Relaxed structures: Fe2CoPt

The amount of Al in Fe2CoPt was varied, by putting it in place of one Pt atom in cells of 36 and 16 atoms. In each cell the atoms and the lattice relaxed.

Fe2CoPt (P-6m2), spin-polarized, relaxed in r2SCAN (VASP):
{"group": "P-6m2", "cell": {"a": 2.74, "c": 7.975}, "sites": [["Co", "1b", 0, 0, 0.5], ["Fe", "2h", "1/3", "2/3", 0.2679], ["Pt", "1e", "2/3", "1/3", 0]]}

Al substituting for Pt in Fe2CoPt (P-6m2), 11.1% Al, spin-polarized, relaxed in PBEsol (VASP):
{"group": "P-6m2", "cell": {"a": 7.872, "c": 8.216}, "sites": [["Al", "1a", 0, 0, 0], ["Co", "3k", 0.1097, 0.5548, 0.5], ["Co", "3k", 0.1124, 0.2249, 0.5], ["Co", "3k", 0.4473, 0.2236, 0.5], ["Fe", "6n", 0.2225, 0.4449, 0.2643], ["Fe", "6n", 0.2228, 0.1114, 0.2682], ["Fe", "6n", 0.5546, 0.1093, 0.2639], ["Pt", "1c", "1/3", "2/3", 0], ["Pt", "1e", "2/3", "1/3", 0], ["Pt", "6l", 0.0002, 0.3288, 0]]}

Al substituting for Pt in Fe2CoPt (P-6m2), 25% Al, spin-polarized, relaxed in PBEsol (VASP):
{"group": "P-6m2", "cell": {"a": 5.195, "c": 8.28}, "sites": [["Al", "1a", 0, 0, 0], ["Co", "1f", "2/3", "1/3", 0.5], ["Co", "3k", 0.1686, 0.3372, 0.5], ["Fe", "2h", "1/3", "2/3", 0.2641], ["Fe", "6n", 0.3302, 0.1651, 0.2656], ["Pt", "3j", 0.0009, 0.5005, 0]]}

Al substituting for Pt in Fe2CoPt (P-6m2), 25% Al, spin-polarized, relaxed in r2SCAN (VASP):
{"group": "P-6m2", "cell": {"a": 5.334, "c": 8.234}, "sites": [["Al", "1a", 0, 0, 0], ["Co", "1f", "2/3", "1/3", 0.5], ["Co", "3k", 0.1663, 0.3325, 0.5], ["Fe", "2h", "1/3", "2/3", 0.2673], ["Fe", "6n", 0.3304, 0.1652, 0.2677], ["Pt", "3j", 0.0017, 0.5009, 0]]}
